FeAl3B6O15 (R3)

The starting structure is that of Al4B6O15 (R3), with the Al on one of its sites replaced by Fe.

Method
VASP relaxed the atoms and the lattice in PBE+U, with PBE PAW potentials (B, O, Al, Fe_pv), a 520 eV cutoff, Gaussian smearing of 0.05 eV, U = 5.3 eV on Fe d and 4×4×4 k-points along the computed cell's own vectors. r2SCAN was run once at that geometry, with no U, from the same starting spins. The spins are collinear and spin–orbit coupling is left out, so no moment has an orbital part. An atom's moment is the part within a sphere round it, so the atoms' moments needn't add up to the cell's. In a test, such moments on V to Ni lay typically 0.2 to 0.4 μB from measured ordered moments.

Computing times, on virtual CPUs of a shared Intel Xeon server
Method | k-points | Work | Runs | Total CPU time
PBE+U (VASP) | 4×4×4 | 1 cell of 25 atoms, relaxed | 2 | 14 min
r2SCAN (VASP) | 4×4×4 | 1 cell of 25 atoms, fixed geometry | 1 | 38 min
A total includes any relaxation, mostly from another method's geometry, and further runs for band edges, spin states, other properties or references, whose cells and meshes can differ.

The PBE+U formation energy is against the pure elements, each relaxed by the same method but with no U on Fe. It includes the fitted corrections of Wang et al. (2021) that the Materials Project uses: −0.687 eV for each O and −2.256 eV for each Fe. In a test on known compounds, such values lay typically 0.05 eV per atom from measured enthalpies, and over 0.18 in one case of ten. It doesn't show whether the crystal is stable against other compounds.

Results
Property | Method and value
Net spin moment of the 25-atom cell | PBE+U gives 5.00 μB, r2SCAN gives 5.00 μB
Formation energy | PBE+U gives −2.900 eV/atom
Volume | PBE+U gives 10.46 Å³ per atom

In PBE+U the state given has parallel spins, and a gap at the computed k-points. Its spins started with sizes of 5 μB on Fe. The crystal was relaxed from a start with parallel spins. No other order was tried, so the true one is left open. The relaxation kept the symmetry of the atoms and their starting spins. Any distortions of under 0.02 Å were then averaged out.

Structure
The crystal is trigonal, R3 (No. 146, hexagonal axes), with a = 11.747 Å, c = 6.564 Å. These and the sites are of the conventional cell, and the computed one has 25 atoms.

Element | Site | Position | Spin moment in PBE+U (μB) | Spin moment in r2SCAN (μB)
B | 9b | 0.4801, 0.1906, 0.0161 | 0.00 | 0.00
B | 9b | 0.1405, 0.2003, 0.3424 | 0.01 | 0.01
O | 9b | 0.3798, 0.2059, 0.0984 | 0.00 | 0.00
O | 9b | 0.0331, 0.1645, 0.4716 | 0.00 | 0.00
O | 9b | 0.5634, 0.1710, 0.1441 | 0.07 | 0.09
O | 9b | 0.1253, 0.1608, 0.1411 | 0.08 | 0.10
O | 9b | 0.0509, 0.6498, 0.0740 | 0.01 | 0.01
Al | 9b | 0.6405, 0.0746, 0.2735 | 0.00 | 0.00
Fe | 3a | 0, 0, 0.9981 | 4.33 | 4.18